Relaxed structures: RhAl5

One point defect at a time was put into RhAl5: Rh-on-Al antisite (site 3 of 5); Rh vacancy. The perfect cell has 36 atoms. Its lattice was held, and the atoms relaxed.

A neutral Rh-on-Al antisite (site 3 of 5) in RhAl5 (Amm2), 36-atom cell, relaxed in PBEsol (GPAW):
{"group": "Imm2", "cell": {"a": 8.864, "b": 8.888, "c": 13.804}, "sites": [["Al", "2a", 0, 0, 0.0575], ["Al", "2a", 0, 0, 0.383], ["Al", "2a", 0, 0, 0.7273], ["Al", "2b", 0, 0.5, 0.5489], ["Al", "2b", 0, 0.5, 0.8914], ["Al", "4c", 0.2466, 0, 0.9359], ["Al", "4c", 0.2467, 0.5, 0.1244], ["Al", "4d", 0, 0.1654, 0.5511], ["Al", "4d", 0, 0.1722, 0.8927], ["Al", "4d", 0, 0.175, 0.2242], ["Al", "4d", 0, 0.3352, 0.7259], ["Al", "4d", 0, 0.3356, 0.0572], ["Al", "4d", 0, 0.3491, 0.3751], ["Al", "8e", 0.2463, 0.1662, 0.4375], ["Al", "8e", 0.2477, 0.3354, 0.6163], ["Rh", "2b", 0, 0.5, 0.2099], ["Rh", "4c", 0.2456, 0.5, 0.7807], ["Rh", "8e", 0.2323, 0.1722, 0.7831]]}

A neutral Rh vacancy in RhAl5 (Amm2), 36-atom cell, relaxed in PBEsol (GPAW):
{"group": "Imm2", "cell": {"a": 8.864, "b": 8.888, "c": 13.804}, "sites": [["Al", "2a", 0, 0, 0.187], ["Al", "2a", 0, 0, 0.8678], ["Al", "2b", 0, 0.5, 0.3668], ["Al", "2b", 0, 0.5, 0.6852], ["Al", "4c", 0.2436, 0, 0.6375], ["Al", "4c", 0.2453, 0.5, 0.8068], ["Al", "4c", 0.2494, 0.5, 0.4788], ["Al", "4d", 0, 0.1696, 0.362], ["Al", "4d", 0, 0.1699, 0.6889], ["Al", "4d", 0, 0.3273, 0.8686], ["Al", "4d", 0, 0.347, 0.1741], ["Al", "8e", 0.2466, 0.3364, 0.3028], ["Al", "8e", 0.247, 0.171, 0.4762], ["Al", "8e", 0.2475, 0.17, 0.1402], ["Rh", "2a", 0, 0, 0.5303], ["Rh", "4d", 0, 0.1658, 0.0304], ["Rh", "4d", 0, 0.3329, 0.531]]}
